Relaxed structures: ZnSnSb2

The amount of Mn in ZnSnSb2 was varied, by putting it in place of one Sn atom in cells of 40 and 16 atoms. In each cell the atoms and the lattice relaxed.

Mn substituting for Sn in ZnSnSb2 (I-42d), 10% Mn, spin-polarized, relaxed in r2SCAN:
{"group": "I-4", "cell": {"a": 14.067, "c": 12.604}, "sites": [["Mn", "2c", 0, 0.5, 0.25], ["Sb", "8g", 0.0393, 0.1459, 0.3758], ["Sb", "8g", 0.0426, 0.6527, 0.1302], ["Sb", "8g", 0.0554, 0.6393, 0.6236], ["Sb", "8g", 0.0615, 0.1551, 0.8743], ["Sb", "8g", 0.238, 0.7439, 0.3743], ["Sn", "2a", 0, 0, 0], ["Sn", "8g", 0.1003, 0.7999, 0.7495], ["Sn", "8g", 0.1026, 0.3027, 0.4989], ["Zn", "2b", 0, 0, 0.5], ["Zn", "2d", 0, 0.5, 0.75], ["Zn", "8g", 0.096, 0.2991, 0.0023], ["Zn", "8g", 0.098, 0.7971, 0.2473]]}

Mn substituting for Sn in ZnSnSb2 (I-42d), 10% Mn, spin-polarized, relaxed in PBEsol:
{"group": "I-4", "cell": {"a": 13.966, "c": 12.517}, "sites": [["Mn", "2c", 0, 0.5, 0.25], ["Sb", "8g", 0.0383, 0.1455, 0.3756], ["Sb", "8g", 0.0414, 0.6502, 0.1336], ["Sb", "8g", 0.0561, 0.6382, 0.6231], ["Sb", "8g", 0.0626, 0.1559, 0.8749], ["Sb", "8g", 0.2376, 0.7438, 0.3746], ["Sn", "2a", 0, 0, 0], ["Sn", "8g", 0.1, 0.7999, 0.7494], ["Sn", "8g", 0.1023, 0.3032, 0.4981], ["Zn", "2b", 0, 0, 0.5], ["Zn", "2d", 0, 0.5, 0.75], ["Zn", "8g", 0.0954, 0.2994, 0.0036], ["Zn", "8g", 0.0982, 0.7969, 0.247]]}

Mn substituting for Sn in ZnSnSb2 (I-42d), 25% Mn, spin-polarized, relaxed in r2SCAN:
16
Lattice="3.1302 -3.1293 -6.2872 3.1302 -3.1293 6.2872 -6.25 -6.2483 0" pbc="T T T"
Mn 0.008 -9.38 -3.122
Zn -3.122 -6.251 -3.093
Sb -1.492 -7.709 -1.633
Sb 1.582 -4.863 -1.572
Sn -3.125 -9.323 0.003
Zn -6.203 -6.274 -0.001
Zn -0.041 -6.228 -0.001
Sn -3.12 -3.179 0.003
Sb -1.377 -10.934 1.551
Sb 1.392 -7.827 1.551
Sb -1.471 -4.766 1.651
Sb 1.476 -1.487 1.651
Sn 3.133 -6.256 3.137
Zn 0.003 -3.127 3.08
Sb -1.622 -7.922 4.654
Sb 1.554 -4.52 4.715

Mn substituting for Sn in ZnSnSb2 (I-42d), 25% Mn, spin-polarized, relaxed in PBEsol:
16
Lattice="3.1003 -3.1113 -6.1925 3.1003 -3.1113 6.1925 -6.2057 -6.2275 0" pbc="T T T"
Mn -0.004 -9.338 -3.073
Zn -3.104 -6.226 -3.039
Sb -1.445 -7.697 -1.656
Sb 1.564 -4.849 -1.537
Sn -3.092 -9.278 -0.001
Zn -6.14 -6.259 -0.002
Zn -0.068 -6.193 -0.002
Sn -3.116 -3.175 -0.001
Sb -1.354 -10.889 1.529
Sb 1.347 -7.786 1.529
Sb -4.708 -7.674 1.67
Sb -1.501 -4.779 1.67
Zn -0.001 -3.113 3.021
Sn 3.099 -6.224 3.085
Sb -1.663 -7.867 4.537
Sb 1.534 -4.487 4.656
